Relaxed structures: NbC

In strained NbC, one Nb atom in 16 was replaced by Ti or Ta. All runs used one cell of 32 atoms, in which the atoms and the lattice normal to the strained plane relaxed.

NbC (I4/mmm), under +0.75% of biaxial strain in the (001) plane, relaxed in PBE (GPAW):
{"group": "I4/mmm", "cell": {"a": 3.189, "c": 4.466}, "sites": [["C", "2b", 0, 0, 0.5], ["Nb", "2a", 0, 0, 0]]}

Ti substituting for Nb in NbC (I4/mmm), under +0.75% of biaxial strain in the (001) plane, 1 in 16, relaxed in PBE (GPAW):
{"group": "I4/mmm", "cell": {"a": 9.019, "c": 8.905}, "sites": [["C", "4d", 0, 0.5, 0.25], ["C", "4e", 0, 0, 0.2472], ["C", "8f", 0.25, 0.25, 0.25], ["C", "8i", 0, 0.2476, 0], ["C", "8j", 0, 0.2499, 0.5], ["Nb", "2b", 0, 0, 0.5], ["Nb", "4c", 0, 0.5, 0], ["Nb", "8h", 0.2485, 0.2485, 0], ["Nb", "16n", 0, 0.2483, 0.2489], ["Ti", "2a", 0, 0, 0]]}

Ta substituting for Nb in NbC (I4/mmm), under +0.75% of biaxial strain in the (001) plane, 1 in 16, relaxed in PBE (GPAW):
{"group": "I4/mmm", "cell": {"a": 9.019, "c": 8.934}, "sites": [["C", "4d", 0, 0.5, 0.25], ["C", "4e", 0, 0, 0.2489], ["C", "8f", 0.25, 0.25, 0.25], ["C", "8i", 0, 0.2488, 0], ["C", "8j", 0, 0.25, 0.5], ["Nb", "2b", 0, 0, 0.5], ["Nb", "4c", 0, 0.5, 0], ["Nb", "8h", 0.2493, 0.2493, 0.5], ["Nb", "16n", 0, 0.2505, 0.2506], ["Ta", "2a", 0, 0, 0]]}
